Computed properties of Al2Se2Te (I41md)

The starting structure is a calculated one, made by putting other elements into a structure from the Materials Project or the Crystallography Open Database and relaxing it with the learned potential PET-OMat.

r2SCAN: meta-GGA DFT (our DFT code), gave the structure
HSE06: hybrid DFT (VASP), at the r2SCAN geometry
PBEsol: plane-wave DFT (our DFT code), relaxed for itself
PET-OMAD-S: machine-learned potential, relaxed for itself

Computing times, on virtual CPUs of a shared AMD EPYC server
Method | k-points | One run
r2SCAN (our DFT code) | 5×5×5 | 83 s on 1 CPU
PBEsol (our DFT code) | 5×5×5 | 37 s on 1 CPU
HLE17 (VASP) | 5×5×5 | not given
rSCAN (GPAW) | 5×5×5 | not given
PBE0 (VASP) | 3×3×3 | not given
HSE06 (VASP) | 3×3×3 | not given
PET-OMAD-S | n/a | under 1 s on 1 CPU
One run is the wall time to compute the 10-atom cell from scratch, at fixed geometry with those k-points, plus any analysis of its bands, orbitals and charges, which differs between methods.

Spin-orbit coupling is left out of the properties listed below, though the crystal holds Te.

The crystal is tetragonal (I41md). Its primitive cell in POSCAR format:
Al2Se2Te
1.0
-3.6616 5.3984 -3.6616
3.6616 5.3984 3.6616
3.6616 -5.3984 -3.6616
Al Se Te
4 4 2
Direct
0.2206 0.9996 0.221
0.7496 0.0286 0.279
0.7786 0.9996 0.779
0.7496 0.4706 0.721
0.4747 0.2224 0.2523
0.9724 0.2202 0.2477
0.9702 0.2224 0.7477
0.9724 0.7247 0.7523
0.6051 0.6051 0
0.3551 0.8551 0.5

Al has 3 Se at 2.42 to 2.45 and 1 Te at 2.57 Å.

Property | r2SCAN | HSE06 | PBEsol | PET-OMAD-S
Band gap (eV) | 2.93 | 3.32 | 2.37 | n/a
Formation energy (eV/atom) | −0.881 | n/a | −0.689 | −0.679
Volume per atom (Å³) | 28.95 | n/a | 27.93 | 28.02
Mean static permittivity | 7.5 | n/a | 8.7 | n/a
Bulk modulus (GPa) | n/a | n/a | 24 | 24
Harmonic-mean electron mass (m_e) | 0.431 | n/a | 0.385 | n/a

At 0 K, r2SCAN finds no imaginary vibration at the zone centre.